Relaxed structures: LuFeVO4

One point defect at a time was put into LuFeVO4: O vacancy (next to 3 Lu and 1 V); Fe vacancy. The perfect cell has 28 atoms. Its lattice was held, and the atoms relaxed.

LuFeVO4 (R3m), spin-polarized, relaxed in PBE (VASP):
{"group": "R3m", "cell": {"a": 3.386, "c": 25.996}, "sites": [["Fe", "3a", 0, 0, 0.7815], ["Lu", "3a", 0, 0, 0.9975], ["O", "3a", 0, 0, 0.133], ["O", "3a", 0, 0, 0.2908], ["O", "3a", 0, 0, 0.7053], ["O", "3a", 0, 0, 0.8786], ["V", "3a", 0, 0, 0.2133]]}

A neutral O vacancy (next to 3 Lu and 1 V) in LuFeVO4 (R3m), 28-atom cell, spin-polarized, relaxed in PBE (VASP):
{"group": "R3m", "cell": {"a": 6.772, "c": 25.996}, "sites": [["Fe", "3a", 0, 0, 0.219], ["Fe", "9b", 0.1679, 0.3357, 0.5547], ["Lu", "3a", 0, 0, 0.0003], ["Lu", "9b", 0.004, 0.502, 0.0061], ["O", "3a", 0, 0, 0.1222], ["O", "3a", 0, 0, 0.2977], ["O", "3a", 0, 0, 0.8667], ["O", "9b", 0.0084, 0.5042, 0.7088], ["O", "9b", 0.0124, 0.5062, 0.2972], ["O", "9b", 0.1681, 0.3362, 0.4486], ["O", "9b", 0.1689, 0.3377, 0.1989], ["V", "3a", 0, 0, 0.7829], ["V", "9b", 0.0002, 0.5001, 0.7865]]}

A neutral Fe vacancy in LuFeVO4 (R3m), 28-atom cell, spin-polarized, relaxed in PBE (VASP):
{"group": "R3m", "cell": {"a": 6.772, "c": 25.996}, "sites": [["Fe", "9b", 0.0021, 0.5011, 0.219], ["Lu", "3a", 0, 0, 0.0028], ["Lu", "9b", 0.0066, 0.5033, 0.0028], ["O", "3a", 0, 0, 0.1233], ["O", "3a", 0, 0, 0.3021], ["O", "3a", 0, 0, 0.7103], ["O", "3a", 0, 0, 0.8666], ["O", "9b", 0.0083, 0.5041, 0.7115], ["O", "9b", 0.1668, 0.3337, 0.6277], ["O", "9b", 0.1681, 0.3363, 0.4523], ["O", "9b", 0.185, 0.37, 0.1952], ["V", "3a", 0, 0, 0.7847], ["V", "9b", 0.005, 0.5025, 0.7888]]}
